Relaxed structures: RuCo

The crystal structure of RuCo was changed from CuPt type to Cmmm or CsCl type. The composition was held, and the atoms and the lattice relaxed within each structure's symmetry.

RuCo (R-3m), spin-polarized, not the ground state, relaxed in r2SCAN (VASP) (doubtful):
{"group": "R-3m", "cell": {"a": 2.635, "c": 12.707}, "sites": [["Co", "3a", 0, 0, 0], ["Ru", "3b", 0, 0, 0.5]]}

RuCo (Cmmm), spin-polarized, unstable to distortion according to a learned potential, relaxed in LDA (GPAW):
{"group": "Cmmm", "cell": {"a": 2.662, "b": 4.29, "c": 4.202}, "sites": [["Co", "2a", 0, 0, 0], ["Ru", "2c", 0, 0.5, 0.5]]}

RuCo (Cmmm), spin-polarized, unstable to distortion according to a learned potential, relaxed in r2SCAN (VASP) (doubtful):
{"group": "Cmmm", "cell": {"a": 2.901, "b": 4.311, "c": 4.194}, "sites": [["Co", "2a", 0, 0, 0], ["Ru", "2c", 0, 0.5, 0.5]]}

RuCo (Pm-3m), spin-polarized, unstable to distortion according to a learned potential, relaxed in LDA (GPAW):
{"group": "Pm-3m", "cell": {"a": 2.861}, "sites": [["Co", "1a", 0, 0, 0], ["Ru", "1b", 0.5, 0.5, 0.5]]}

RuCo (Pm-3m), spin-polarized, unstable to distortion according to a learned potential, relaxed in r2SCAN (VASP) (doubtful):
{"group": "Pm-3m", "cell": {"a": 2.976}, "sites": [["Co", "1a", 0, 0, 0], ["Ru", "1b", 0.5, 0.5, 0.5]]}
